Computed properties of InGa3NSb3 (P3m1)

This crystal was derived from InGa3PSb3 (P3m1; itself made from GaSb by substitution) by replacing P by N.

The geometry is from r2SCAN (VASP, 520 eV cutoff) under symmetry constraints. Values from PBEsol (VASP) and the machine-learned potential SevenNet-0 follow a separate relaxation.

Computing times, on virtual CPUs of a shared Intel Xeon server
Method | k-points | One run
r2SCAN (VASP) | 10×10×3 | 4.5 min on 2 CPUs
PBEsol (VASP) | 10×10×3 | 3.2 min on 1 CPU
rSCAN (VASP) | 10×10×3 | 11 min on 1 CPU
r2SCAN-L (VASP) | 10×10×3 | 8.7 min on 16 CPUs
HSE06 (VASP) | 5×5×2 | 9.7 min on 16 CPUs
SevenNet-0 | n/a | under 1 s on 1 CPU
One run is the wall time to compute the 8-atom cell from scratch, at fixed geometry with those k-points, plus any analysis of its bands, orbitals and charges, which differs between methods.

A machine-learned potential finds that this structure, once disturbed, distorts and gains at least 164 meV per atom. Optical values are for the mean permittivity over polarisations, from direct transitions, broadened by 0.1 eV or more, and lack excitons, local fields and phonons. They have a k-mesh of their own (14×14×4), which can leave them a few per cent off. Free electrons have Gaussian fillings of 0.2 eV here, and an assumed damping of 0.1 eV. In tests on known metals, the reflectance of orange or red light was typically 5 points off, but up to 30 in coloured ones such as copper and gold.

The crystal is trigonal (P3m1). Its primitive cell in JSON:
{"lattice_angstrom": [[4.1596, 0.0, 0.0], [-2.0798, 3.6023, 0.0], [0.0, 0.0, 13.8259]], "species": ["N", "Ga", "Ga", "Ga", "In", "Sb", "Sb", "Sb"], "fractional": [[0.3333, 0.6667, 0.1865], [0.6667, 0.3333, 0.2166], [0.3333, 0.6667, 0.047], [0.3333, 0.6667, 0.4805], [0.6667, 0.3333, 0.7673], [0.6667, 0.3333, 0.4112], [0.6667, 0.3333, 0.9687], [0.3333, 0.6667, 0.672]]}

Property | r2SCAN | PBEsol | SevenNet-0
Formation energy (eV/atom) | 0.113 | 0.181 | 0.112
Volume per atom (Å³) | 25.90 | 25.50 | 27.05
Reflectance at 589 nm (%) | 35.8 | 42.0 | n/a
Refractive index at 589 nm | 3.83 | 4.37 | n/a

It has no band gap in r2SCAN.

At 0 K, SevenNet-0 finds it unstable, with imaginary vibration at the zone centre (down to 181i cm⁻¹). In r2SCAN it is unstable against its elements.